Relaxed structures: InVO4

Superlattices of InVO4 and InNbO4 were built with (001) interfaces. Each has n planes of V and then n of Nb, and n was varied. Each stands free: its atoms and lattice relaxed, so the two kinds of layer share one in-plane lattice. The two pure crystals are given unstrained, in the same structure.

InVO4 (Cmcm), relaxed in r2SCAN (VASP):
{"group": "Cmcm", "cell": {"a": 5.756, "b": 8.519, "c": 6.661}, "sites": [["In", "4a", 0, 0, 0], ["O", "8f", 0, 0.2484, 0.5451], ["O", "8g", 0.2431, 0.0241, 0.25], ["V", "4c", 0, 0.3607, 0.75]]}

InVO4 (Cmcm), relaxed in PBEsol (Quantum ESPRESSO):
{"group": "Cmcm", "cell": {"a": 5.733, "b": 8.524, "c": 6.628}, "sites": [["In", "4a", 0, 0, 0], ["O", "8f", 0, 0.2474, 0.5449], ["O", "8g", 0.2428, 0.0247, 0.25], ["V", "4c", 0, 0.3596, 0.75]]}

In2NbVO8 (Amm2), 1 + 1 superlattice, relaxed in PBEsol (Quantum ESPRESSO):
{"group": "Amm2", "cell": {"a": 6.631, "b": 5.883, "c": 8.648}, "sites": [["In", "4c", 0.2453, 0, 0.0001], ["Nb", "2b", 0.5, 0, 0.3592], ["O", "4c", 0.2035, 0, 0.7537], ["O", "4c", 0.2778, 0, 0.2406], ["O", "4d", 0, 0.2484, 0.0252], ["O", "4e", 0.5, 0.2314, 0.9805], ["V", "2a", 0, 0, 0.6406]]}

In2NbVO8 (C2/m), 2 + 2 superlattice, relaxed in PBEsol (Quantum ESPRESSO):
{"group": "C2/m", "cell": {"a": 8.651, "b": 5.871, "c": 13.279, "beta": 90.01}, "sites": [["In", "2a", 0, 0, 0], ["In", "2c", 0, 0, 0.5], ["In", "4i", 0, 0, 0.2455], ["Nb", "4i", 0.1413, 0.5, 0.3729], ["O", "4i", 0.2407, 0, 0.7382], ["O", "4i", 0.2414, 0, 0.5147], ["O", "4i", 0.2453, 0, 0.0221], ["O", "4i", 0.2461, 0, 0.2246], ["O", "8j", 0.0177, 0.2337, 0.3724], ["O", "8j", 0.027, 0.246, 0.8776], ["V", "4i", 0.141, 0.5, 0.8772]]}

InNbO4 (Cmcm), relaxed in r2SCAN (VASP):
{"group": "Cmcm", "cell": {"a": 6.014, "b": 8.875, "c": 6.662}, "sites": [["In", "4a", 0, 0, 0], ["Nb", "4c", 0, 0.3569, 0.75], ["O", "8f", 0, 0.2375, 0.5314], ["O", "8g", 0.2376, 0.0219, 0.25]]}

InNbO4 (Cmcm), relaxed in PBEsol (Quantum ESPRESSO):
{"group": "Cmcm", "cell": {"a": 5.989, "b": 8.858, "c": 6.637}, "sites": [["In", "4a", 0, 0, 0], ["Nb", "4c", 0, 0.3564, 0.75], ["O", "8f", 0, 0.237, 0.5307], ["O", "8g", 0.2374, 0.0218, 0.25]]}
